SiGeS2Se2 (Imma)

This crystal was built from SiSSe (Cmmm) by replacing 50% of the Si by Ge in an ordered pattern.

We optimised the atoms and lattice with plane-wave r2SCAN+D3(BJ) in our DFT code, keeping the symmetry. For comparison we relaxed it with the hybrid HSE06+D3(BJ) (our DFT code) and rVV10 (our DFT code).

Computing times, on virtual CPUs of a shared AMD EPYC server
Method | k-points | One run
r2SCAN+D3(BJ) (our DFT code) | 4×4×4 | 76 s on 1 CPU
r2SCAN+D3(BJ) (VASP) | 4×4×4 | not given
rVV10 (our DFT code) | 4×4×4 | 45 s on 1 CPU
SCAN (VASP) | 4×4×4 | not given
M05 (VASP) | 2×2×2 | not given
HSE06+D3(BJ) (our DFT code) | 2×2×2 | 39 s on 1 CPU
One run is the wall time to compute the 12-atom cell from scratch, at fixed geometry with those k-points, plus any analysis of its bands, orbitals and charges, which differs between methods. Semilocal runs correct the energies, forces and stresses of HSE06+D3(BJ) (our DFT code) for a coarse k-mesh, and a single run's time leaves them out.

The formation energy's elemental references include the S8 molecule. HSE06+D3(BJ) (our DFT code): In tests on layered crystals, this functional made a layer's own lattice about 1% too small, and put the layers about 3% too close. The HSE06+D3(BJ) k-mesh is coarse, which can put its gap about 0.05 eV off.

{"space_group": "Imma (No. 74)", "abc_angstrom": [7.118, 8.422, 10.167], "angles": [90, 90, 90], "sites": [["Si", "4e", 0, 0.25, 0.6088], ["Ge", "4e", 0, 0.75, 0.1093], ["S", "8h", 0, 0.055, 0.7423], ["Se", "8i", 0.2562, 0.25, 0.0385]]}

Band gap (eV): r2SCAN+D3(BJ) gives 1.53, HSE06+D3(BJ) gives 2.19, rVV10 gives 0.81
Formation energy (eV/atom): r2SCAN+D3(BJ) gives −0.510, HSE06+D3(BJ) gives −0.522, rVV10 gives −0.415
Volume per atom (Å³): r2SCAN+D3(BJ) gives 25.39, HSE06+D3(BJ) gives 24.01, rVV10 gives 25.57
Bulk modulus (GPa): HSE06+D3(BJ) gives 22, rVV10 gives 21
Harmonic-mean electron mass (m_e): r2SCAN+D3(BJ) gives 0.330, HSE06+D3(BJ) gives 0.329, rVV10 gives 0.248

In r2SCAN+D3(BJ) the gap is nearly direct in this ordered cell; the valence edge is mainly S p; the conduction edge is mainly Ge s, Se p and S p. M05 typically makes a semiconductor's gap 0.8 eV too wide. The hybrid M05 in the program VASP disagrees on the band gap, giving 3.18 eV.

At 0 K, r2SCAN+D3(BJ) finds no imaginary vibration at the zone centre.